Relaxed structures: Sn2GeSiO8

The amount of Bi in Sn2GeSiO8 was varied, by putting it in place of one Sn atom (site 2 of 2) in cells of 36 and 24 atoms. In each cell the atoms and the lattice relaxed.

Bi substituting for Sn (site 2 of 2) in Sn2GeSiO8 (Imm2), 16.7% Bi, spin-polarized, relaxed in r2SCAN (VASP):
36
Lattice="-6.486 0 0 0 -6.4819 0 -3.243 -3.241 9.0776" pbc="T T T"
Sn -3.243 -3.241 0.01
O -4.456 -6.482 0.164
O -2.03 -6.482 0.164
O -6.486 -5.217 1.296
O -6.486 -1.265 1.296
Si -3.243 -6.482 1.49
Sn -6.486 -3.241 1.496
O -3.243 -4.521 1.606
O -3.243 -1.961 1.606
O -4.377 -6.482 2.82
O -2.109 -6.482 2.82
Bi -6.486 -6.482 3.032
Ge -3.243 -3.241 3.034
O -5.278 -3.241 3.206
O -1.208 -3.241 3.206
O -3.243 -4.484 4.421
O -3.243 -1.998 4.421
Sn -3.243 -6.482 4.553
Si -6.486 -3.241 4.604
O -6.486 -7.825 4.766
O -6.486 -5.139 4.766
O -7.696 -3.241 5.898
O -5.276 -3.241 5.898
Sn -3.243 -3.241 6.033
Ge -6.486 -6.482 6.124
O -8.513 -6.482 6.232
O -4.46 -6.482 6.232
O -6.486 -7.726 7.49
O -6.486 -5.238 7.49
O -3.243 -8.436 7.634
Si -3.243 -6.482 7.59
O -3.243 -4.528 7.634
Sn -6.486 -3.241 7.564
O -8.529 -6.482 8.881
O -4.443 -6.482 8.881
Ge -3.243 -3.241 9.035

Bi substituting for Sn (site 2 of 2) in Sn2GeSiO8 (Imm2), 16.7% Bi, spin-polarized, relaxed in PBE (VASP):
36
Lattice="-6.5902 0 0 0 -6.5842 0 -3.2951 -3.2921 9.1545" pbc="T T T"
Sn -3.295 -3.292 0.011
O -4.515 -6.584 0.172
O -2.075 -6.584 0.172
O -6.59 -5.302 1.312
O -6.59 -1.282 1.312
Si -3.295 -6.584 1.504
Sn -6.59 -3.292 1.507
O -3.295 -4.586 1.621
O -3.295 -1.998 1.621
O -4.446 -6.584 2.845
O -2.144 -6.584 2.845
Bi -6.59 -6.584 3.057
Ge -3.295 -3.292 3.06
O -5.375 -3.292 3.239
O -1.215 -3.292 3.239
O -3.295 -4.552 4.46
O -3.295 -2.032 4.46
Sn -3.295 -6.584 4.592
Si -6.59 -3.292 4.637
O -6.59 -7.938 4.796
O -6.59 -5.231 4.796
O -7.811 -3.292 5.941
O -5.37 -3.292 5.941
Sn -3.295 -3.292 6.083
Ge -6.59 -6.584 6.176
O -8.662 -6.584 6.29
O -4.519 -6.584 6.29
O -6.59 -7.845 7.555
O -6.59 -5.324 7.555
Sn -6.59 -3.292 7.629
O -3.295 -8.577 7.697
Si -3.295 -6.584 7.652
O -3.295 -4.591 7.697
O -8.673 -6.584 8.953
O -4.507 -6.584 8.953
Ge -3.295 -3.292 9.11

Bi substituting for Sn (site 2 of 2) in Sn2GeSiO8 (Imm2), 25% Bi, relaxed in r2SCAN (VASP):
24
Lattice="0 0 6.0806 -6.5175 0 0 0 -6.4946 0" pbc="T T T"
Ge 0 0 0.019
O -4.473 0 0.161
O -2.044 0 0.161
O 0 -5.227 1.339
O 0 -1.268 1.339
Sn 0 -3.247 1.527
Si -3.259 0 1.496
O -3.259 -4.527 1.605
O -3.259 -1.967 1.605
O -4.4 0 2.823
O -2.118 0 2.823
Ge -3.259 -3.247 3.044
Bi 0 0 3.054
O -5.305 -3.247 3.228
O -1.212 -3.247 3.228
O -3.259 -4.491 4.441
O -3.259 -2.004 4.441
Si 0 -3.247 4.633
Sn -3.259 0 4.55
O 0 -5.147 4.769
O 0 -1.347 4.769
O -5.3 -3.247 5.921
O -1.217 -3.247 5.921
Sn -3.259 -3.247 6.069

Bi substituting for Sn (site 2 of 2) in Sn2GeSiO8 (Imm2), 25% Bi, relaxed in PBE (VASP):
24
Lattice="0 0 6.1303 -6.6226 0 0 0 -6.5982 0" pbc="T T T"
Ge 0 0 0.018
O -4.533 0 0.17
O -2.09 0 0.17
O 0 -5.313 1.353
O 0 -1.285 1.353
Sn 0 -3.299 1.536
Si -3.311 0 1.511
O -3.311 -4.592 1.618
O -3.311 -2.006 1.618
O -4.469 0 2.847
O -2.154 0 2.847
Ge -3.311 -3.299 3.068
Bi 0 0 3.078
O -5.404 -3.299 3.259
O -1.218 -3.299 3.259
O -3.311 -4.559 4.48
O -3.311 -2.039 4.48
Sn -3.311 0 4.59
Si 0 -3.299 4.663
O 0 -5.24 4.801
O 0 -1.358 4.801
O -5.394 -3.299 5.963
O -1.229 -3.299 5.963
Sn -3.311 -3.299 6.119
